Crystal record: Ni4In3Sn3 (P3m1)

This crystal was built from Au4In3Sn3 (P3m1) by replacing Au by Ni.

The geometry is from r2SCAN (VASP, 500 eV cutoff) under symmetry constraints. Values from PBEsol (Quantum ESPRESSO) and the machine-learned potential PET-OMat-S follow a separate relaxation.

Computing times, on virtual CPUs of a shared Intel Xeon server
Method | k-points | One run
r2SCAN (VASP) | 8×8×3 | not given
PBEsol (Quantum ESPRESSO) | 8×8×3 | 6.5 min on 8 CPUs
PET-OMat-S | n/a | under 1 s on 1 CPU
One run is the wall time to compute the 10-atom cell from scratch, at fixed geometry with those k-points, plus any analysis of its bands, orbitals and charges, which differs between methods.

In a related crystal, the density of states at E_F still moved on a denser k-mesh. The properties listed below are for a state with no moment on Ni. The density of states is a broadened average over interpolated bands, and can be 20% or more from the value at the Fermi level itself.

data_Ni4In3Sn3
_symmetry_space_group_name_H-M 'P3m1'
_symmetry_Int_Tables_number 156
_cell_length_a 4.123
_cell_length_b 4.123
_cell_length_c 12.679
_cell_angle_alpha 90
_cell_angle_beta 90
_cell_angle_gamma 120
loop_
_atom_site_label
_atom_site_fract_x
_atom_site_fract_y
_atom_site_fract_z
In1 0 0 0.4292
In2 0 0 0.7879
In3 0.3333 0.6667 0.9237
Sn1 0.3333 0.6667 0.2881
Sn2 0.6667 0.3333 0.1048
Sn3 0.6667 0.3333 0.6076
Ni1 0 0 0.012
Ni2 0 0 0.2065
Ni3 0.3333 0.6667 0.509
Ni4 0.3333 0.6667 0.7008

At 0 K, PET-OMat-S finds no imaginary vibration in a supercell of 40 atoms.

Formation energy (eV/atom): r2SCAN gives −0.148, PBEsol gives −0.176, PET-OMat-S gives −0.141
Volume per atom (Å³): r2SCAN gives 18.67, PBEsol gives 18.26, PET-OMat-S gives 19.16
Bulk modulus (GPa): PET-OMat-S gives 87
Density of states at E_F (states/eV per atom): r2SCAN gives 0.41, PBEsol gives 0.42

It has no band gap in r2SCAN.